Computed properties of Cd2Mg2HgZnS6 (Cm)

Cd2Mg2HgZnS6 was modelled from Cd2Hg3ZnS6 (Cm; itself made from CdS by substitution) by replacing 66.7% of the Hg by Mg in an ordered pattern.

The geometry is from HSE06 (our DFT code, 420 eV cutoff) under symmetry constraints. Values from r2SCAN (our DFT code) and the machine-learned potential SevenNet-0 follow a separate relaxation.

Computing times, on virtual CPUs of a shared AMD EPYC server
Method | k-points | One run
HSE06 (our DFT code) | 4×4×2 | 91 s on 2 CPUs
r2SCAN (our DFT code) | 6×6×3 | 2.4 min on 1 CPU
r2SCAN+D4 (our DFT code) | 6×6×3 | 54 s on 1 CPU
LC-ωPBE (VASP) | 3×3×2 | not given
SevenNet-0 | n/a | under 1 s on 1 CPU
One run is the wall time to compute the 12-atom cell from scratch, at fixed geometry with those k-points, plus any analysis of its bands, orbitals and charges, which differs between methods. Semilocal runs correct the energies, forces and stresses of HSE06 (our DFT code) for a coarse k-mesh, and a single run's time leaves them out.

Spin-orbit coupling is left out of the properties listed below, though the crystal holds Hg. The formation energy's elemental references include the S8 molecule. The HSE06 k-mesh is coarse, which can put its gap about 0.05 eV off.

The crystal is monoclinic (Cm). Its primitive cell in fractional coordinates:
a, b, c = 4.062, 7.768, 9.641 Å; α, β, γ = 104.59°, 90°, 105.15°
S 0.4074 0.8148 0.9247
S 0.6763 0.3526 0.9925
S 0.0641 0.1282 0.2634
S 0.361 0.722 0.3239
S 0.7387 0.4774 0.6037
S 0.0055 0.0111 0.6394
Zn 0.9474 0.8948 0.3886
Cd 0.2804 0.5609 0.0559
Cd 0.6062 0.2123 0.7213
Mg 0.552 0.1041 0.1163
Mg 0.8892 0.7784 0.7765
Hg 0.2258 0.4515 0.4399

At 0 K, HSE06 finds no imaginary vibration at the zone centre.

Property | HSE06 | r2SCAN | SevenNet-0
Band gap (eV) | 2.50 | 1.91 | n/a
Formation energy (eV/atom) | −0.984 | −1.027 | −0.829
Volume per atom (Å³) | 23.62 | 23.52 | 24.27
Bulk modulus (GPa) | n/a | n/a | 53

In HSE06 the gap is direct. LC-ωPBE typically makes a semiconductor's gap 4.5 eV too wide. The hybrid LC-ωPBE in the program VASP disagrees on the band gap, giving 7.57 eV.